Relaxed structures: Sc2Ni2N3Cl3

In Sc2Ni2N3Cl3, every Cl atom was replaced by Br or I. Each began in the structure of Sc2Ni2N3Cl3, and the atoms and the lattice relaxed within its symmetry.

Sc2Ni2N3Br3 (P-6m2), held on the lattice of Sc2Ni2N3Cl3, spin-polarized, relaxed in PBE:
{"group": "P-6m2", "cell": {"a": 3.548, "c": 13.986}, "sites": [["Br", "1a", 0, 0, 0], ["Br", "2i", "2/3", "1/3", 0.3298], ["N", "1b", 0, 0, 0.5], ["N", "2h", "1/3", "2/3", 0.1481], ["Ni", "1c", "1/3", "2/3", 0], ["Ni", "1f", "2/3", "1/3", 0.5], ["Sc", "2g", 0, 0, 0.1918]]}
